Relaxed structures: Sb6SSe4Te4

In a sheet of Sb6SSe4Te4, every Sb atom was replaced by Sc, As or Bi. Each began in the structure of Sb6SSe4Te4, and the atoms and the in-plane lattice relaxed within its symmetry.

A sheet of Sb6SSe4Te4, relaxed in r2SCAN:
15
Lattice="7.1729 0 0 -3.5865 6.2132 0 0 0 20.1747" pbc="T T F"
Te 4.76 0 6.56
Te 1.204 2.1 6.558
Te 4.79 4.113 6.558
Sb 2.356 0 8.344
Sb 5.986 2.05 8.305
Sb 2.4 4.164 8.305
S 0.037 0 10.119
Se 3.574 2.047 10.101
Se -0.013 4.166 10.101
Sb 4.85 0 11.905
Sb 1.161 2.075 11.905
Sb 4.747 4.138 11.905
Se -1.204 2.093 13.388
Se 2.382 4.12 13.388
Te 2.421 0 13.652

A sheet of Sc6SSe4Te4, relaxed in r2SCAN:
15
Lattice="6.8406 0 0 -3.4203 5.9255 0 0 0 20.0172" pbc="T T F"
Te 4.541 0 6.686
Te 1.145 1.993 6.686
Te 4.565 3.932 6.686
Sc 2.233 0 8.329
Sc 5.718 1.939 8.331
Sc 2.298 3.986 8.331
S 0.011 0 10.013
Se 3.411 1.96 10.012
Se -0.009 3.965 10.012
Sc 4.644 0 11.726
Sc 1.107 1.983 11.729
Sc 4.528 3.943 11.729
Se -1.144 1.988 13.03
Se 2.276 3.937 13.03
Te 2.299 0 13.342

A sheet of Sc6SSe4Te4, relaxed in PBEsol:
15
Lattice="6.7177 0 0 -3.3588 5.8174 0 0 0 20.0172" pbc="T T F"
Te 4.456 0 6.697
Te 1.126 1.961 6.696
Te 4.485 3.856 6.696
Sc 2.188 0 8.365
Sc 5.619 1.899 8.369
Sc 2.26 3.918 8.369
S 0.011 0 10.01
Se 3.351 1.925 10.009
Se -0.008 3.893 10.009
Sc 4.561 0 11.691
Sc 1.086 1.939 11.692
Sc 4.444 3.878 11.692
Se -1.126 1.956 13.024
Se 2.233 3.861 13.024
Te 2.261 0 13.328

A sheet of As6SSe4Te4, relaxed in r2SCAN:
15
Lattice="6.824 0 0 -3.412 5.8846 0 0 0 19.6192" pbc="T T F"
Te 4.535 0 6.348
Te 1.178 1.975 6.4
Te -2.234 3.909 6.4
As 2.369 0 7.86
As 5.543 2.086 8.11
As 2.131 3.799 8.11
Se 3.458 2.062 9.674
Se 0.046 3.823 9.674
S 0.16 0 10.135
As 0.924 1.765 11.501
As 4.336 4.119 11.501
As 4.626 0 11.767
Se 5.757 1.829 12.994
Se 2.345 4.056 12.994
Te 2.357 0 13.246

A sheet of As6SSe4Te4, relaxed in PBEsol:
15
Lattice="6.654 0 0 -3.327 5.7619 0 0 0 19.6192" pbc="T T F"
Te 4.413 0 6.514
Te 1.116 1.947 6.513
Te 4.443 3.815 6.513
As 2.192 0 8.181
As 5.55 1.906 8.166
As 2.223 3.856 8.166
S 0.024 0 9.835
Se 3.317 1.901 9.806
Se -0.01 3.861 9.806
As 4.514 0 11.46
As 1.074 1.922 11.462
As 4.401 3.84 11.462
Se -1.117 1.941 12.866
Se 2.21 3.821 12.866
Te 2.246 0 13.095

A sheet of Bi6SSe4Te4, relaxed in r2SCAN:
15
Lattice="7.3573 0 0 -3.6786 6.372 0 0 0 20.7046" pbc="T T F"
Te 4.885 0 6.719
Te 1.234 2.153 6.717
Te 4.913 4.219 6.717
Bi 2.417 0 8.508
Bi 6.145 2.098 8.499
Bi 2.466 4.274 8.499
S 0.028 0 10.359
Se 3.666 2.101 10.35
Se -0.012 4.271 10.35
Bi 4.97 0 12.215
Bi 1.194 2.126 12.215
Bi 4.873 4.246 12.215
Se -1.236 2.146 13.717
Se 2.443 4.226 13.717
Te 2.479 0 13.986

A sheet of Bi6SSe4Te4, relaxed in PBEsol:
15
Lattice="7.2702 0 0 -3.6351 6.2949 0 0 0 20.7046" pbc="T T F"
Te 4.825 0 6.734
Te 1.221 2.134 6.733
Te 4.856 4.161 6.733
Bi 2.384 0 8.524
Bi -1.195 2.068 8.532
Bi 2.44 4.227 8.532
Se 3.624 2.077 10.348
Se -0.011 4.218 10.348
S 0.023 0 10.355
Bi 4.914 0 12.188
Bi 1.179 2.097 12.187
Bi 4.814 4.197 12.187
Se -1.224 2.124 13.707
Se 2.411 4.17 13.707
Te 2.454 0 13.967

A sheet of As6SSe4Te4, held on the lattice of Sb6SSe4Te4, relaxed in r2SCAN:
15
Lattice="7.1669 0 0 -3.5834 6.2338 0 0 0 20.1747" pbc="T T F"
Te 5.248 0 6.652
Te 1.246 2.281 6.772
Te 4.83 3.953 6.772
As -1.039 1.983 8.171
As 2.544 4.251 8.171
As 2.112 0 8.706
S 0.256 0 9.844
Se 3.557 1.793 10.168
Se -0.027 4.441 10.168
As 4.18 0 11.631
As 1.093 2.286 12.002
As 4.677 3.948 12.002
Te 1.966 0 13.327
Se -0.987 2.503 13.354
Se 2.597 3.731 13.354

A sheet of As6SSe4Te4, held on the lattice of Sb6SSe4Te4, relaxed in PBEsol:
15
Lattice="7.0877 0 0 -3.5439 6.1388 0 0 0 20.1747" pbc="T T F"
Te 5.002 0 6.868
Te 1.205 2.184 6.936
Te 4.749 3.955 6.936
As -1.096 1.93 8.426
As 2.448 4.209 8.426
As 2.099 0 8.619
S 0.185 0 9.892
Se 3.573 1.837 10.135
Se 0.029 4.302 10.135
As 4.306 0 11.618
As 1.126 2.216 11.802
As 4.67 3.923 11.802
Se -1.019 2.331 13.13
Se 2.525 3.808 13.13
Te 2.093 0 13.236
